Computed properties of Mg3LaHf2 (P4/mmm)

This crystal was modelled from Mg3LaSc2 (P4/mmm) by replacing Sc by Hf.

We optimised the atoms and lattice with plane-wave r2SCAN in our DFT code, keeping the symmetry. For comparison we relaxed it with the hybrid HSE06 (our DFT code), PBEsol (our DFT code) and the machine-learned potential SevenNet-l3i5.

Computing times, on virtual CPUs of a shared AMD EPYC server
Method | k-points | One run
r2SCAN (our DFT code) | 10×10×3 | 34 s on 1 CPU
r2SCAN (GPAW) | 10×10×3 | not given
PBEsol (our DFT code) | 10×10×3 | 23 s on 1 CPU
revTPSS (VASP) | 10×10×3 | not given
mBEEF (VASP) | 10×10×3 | not given
HSE06 (our DFT code) | 8×8×3 | 36 s on 4 CPUs
SevenNet-l3i5 | n/a | under 1 s on 1 CPU
One run is the wall time to compute the 6-atom cell from scratch, at fixed geometry with those k-points, plus any analysis of its bands, orbitals and charges, which differs between methods.

The cell's proportions changed by 27% as it relaxed. HSE06 tends to make a metal's bands too wide and its moments too large, so a GGA is often nearer to measurement. The density of states is a broadened average over interpolated bands, and can be 20% or more from the value at the Fermi level itself.

The crystal is tetragonal (P4/mmm). Its primitive cell in POSCAR format:
Mg3LaHf2
1.0
3.1986 0 0
0 3.1986 0
0 0 14.054
Mg Hf La
3 2 1
Direct
0.5 0.5 0.5
0.5 0.5 0.1935
0.5 0.5 0.8065
0 0 0.3468
0 0 0.6532
0 0 0

Property | r2SCAN | HSE06 | PBEsol | SevenNet-l3i5
Formation energy (eV/atom) | 0.133 | 0.154 | 0.132 | 0.153
Volume per atom (Å³) | 23.97 | 24.27 | 23.18 | 24.26
Bulk modulus (GPa) | n/a | n/a | 58 | 60
Density of states at E_F (states/eV per atom) | 0.94 | 0.65 | 1.05 | n/a
Highest phonon at Γ (cm⁻¹) | n/a | 258 | 254 | 268

It has no band gap in r2SCAN, and the states at the Fermi level are mainly Hf d. It has none in HSE06 either. With 13×13×4 k-points in place of 10×10×3, r2SCAN gives a density of states at E_F of 1.02 states/eV per atom. The hybrid HSE12+SOC in our DFT code has no result, as it relaxes the crystal to another structure.

At 0 K, PBEsol finds no imaginary vibration at the zone centre, though HSE06 finds almost no stiffness against one strain. In r2SCAN it is unstable against its elements.